Relaxed structures: ScGaAl2N4

A uniaxial stress strained ScGaAl2N4 along [010]. Positive strain is tensile. Indices refer to the conventional cell of the ordered crystal (Pm). The atoms and the rest of the lattice relaxed, so that the only stress is the imposed one.

ScGaAl2N4 (Pm), +0.75% uniaxial strain along [010], relaxed in PBEsol (VASP):
{"group": "Pm", "cell": {"a": 5.089, "b": 3.246, "c": 5.619, "beta": 90.52}, "sites": [["Al", "1b", 0.0012, 0.5, 0.8398], ["Al", "1b", 0.5065, 0.5, 0.1643], ["Ga", "1a", 0.0034, 0, 0.327], ["N", "1a", 0.0947, 0, 0.6739], ["N", "1a", 0.6188, 0, 0.3111], ["N", "1b", 0.1308, 0.5, 0.1624], ["N", "1b", 0.6321, 0.5, 0.8541], ["Sc", "1a", 0.5125, 0, 0.6673]]}

ScGaAl2N4 (Pm), +1.5% uniaxial strain along [010], relaxed in PBEsol (VASP):
{"group": "Pm", "cell": {"a": 5.078, "b": 3.27, "c": 5.606, "beta": 90.51}, "sites": [["Al", "1b", 0.0016, 0.5, 0.8395], ["Al", "1b", 0.5068, 0.5, 0.1646], ["Ga", "1a", 0.0037, 0, 0.3268], ["N", "1a", 0.0943, 0, 0.6747], ["N", "1a", 0.6181, 0, 0.3101], ["N", "1b", 0.1303, 0.5, 0.1632], ["N", "1b", 0.6316, 0.5, 0.8532], ["Sc", "1a", 0.5135, 0, 0.6678]]}

ScGaAl2N4 (Pm), +2.25% uniaxial strain along [010], relaxed in PBEsol (VASP):
{"group": "Pm", "cell": {"a": 5.066, "b": 3.295, "c": 5.593, "beta": 90.51}, "sites": [["Al", "1b", 0.0021, 0.5, 0.8393], ["Al", "1b", 0.5071, 0.5, 0.1648], ["Ga", "1a", 0.004, 0, 0.3265], ["N", "1a", 0.0939, 0, 0.6755], ["N", "1a", 0.6174, 0, 0.3092], ["N", "1b", 0.1298, 0.5, 0.164], ["N", "1b", 0.6312, 0.5, 0.8523], ["Sc", "1a", 0.5145, 0, 0.6683]]}

ScGaAl2N4 (Pm), +2.25% uniaxial strain along [010], other dimensions held, relaxed in PBEsol (VASP):
{"group": "Pm", "cell": {"a": 5.1, "b": 3.295, "c": 5.631, "beta": 90.53}, "sites": [["Al", "1b", 0.0014, 0.5, 0.8395], ["Al", "1b", 0.5069, 0.5, 0.1644], ["Ga", "1a", 0.0036, 0, 0.3267], ["N", "1a", 0.0945, 0, 0.6751], ["N", "1a", 0.618, 0, 0.3101], ["N", "1b", 0.1303, 0.5, 0.1632], ["N", "1b", 0.6315, 0.5, 0.8529], ["Sc", "1a", 0.5138, 0, 0.6681]]}
